Crystal record: Al2ZrTaN4 (P2/m)

This crystal was derived from Sc2ZrTaN4 (P2/m) by replacing Sc by Al.

How was it computed?
The geometry is from r2SCAN (VASP, 520 eV cutoff) under symmetry constraints. Single-point runs followed with RPA@r2SCAN (VASP). Values from the machine-learned potential SevenNet-0 follow a separate relaxation.

Computing times, on virtual CPUs of a shared Intel Xeon server
Method | k-points | One run
r2SCAN (VASP) | 7×11×7 | 4.3 min on 1 CPU
RPA@r2SCAN (VASP) | n/a | 88 min on 16 CPUs
SevenNet-0 | n/a | under 1 s on 1 CPU
One run is the wall time to compute the 8-atom cell from scratch, at fixed geometry with those k-points, plus any analysis of its bands, orbitals and charges, which differs between methods. The RPA's time for a cell covers about twenty starts of its program, on the primitive cell and several k-meshes, which count as one run.

The RPA's numerical error is about 5 meV per atom in a crystal with a clear gap and 15 in one without, or at times three times that, so it doesn't resolve smaller differences. The density of states is a broadened average over interpolated bands, and can be 20% or more from the value at the Fermi level itself.

Where are the atoms?
The crystal is monoclinic (P2/m). Its primitive cell in extended XYZ format, in Å:
8
Lattice="-1.6948 0 -4.8355 0 2.9547 0 5.4712 0 -0.1035" pbc="T T T"
N 3.843 0 -1.372
N -0.066 0 -3.567
N 0.764 1.477 -1.2
N 3.013 1.477 -3.739
Al 0 0 0
Al -0.847 1.477 -2.418
Zr 2.736 1.477 -0.052
Ta 1.888 0 -2.469

What does the calculation predict?
Property | r2SCAN | RPA@r2SCAN | SevenNet-0
Formation energy (eV/atom) | −1.353 | −1.254 | −1.164
Volume per atom (Å³) | 9.84 | n/a | 10.27
Bulk modulus (GPa) | n/a | n/a | 301
Density of states at E_F (states/eV per atom) | 0.25 | n/a | n/a

It has no band gap in r2SCAN, and the states at the Fermi level are mainly Ta d, Zr d and N p.

What is known of its stability?
At 0 K, SevenNet-0 finds no imaginary vibration in a supercell of 32 atoms.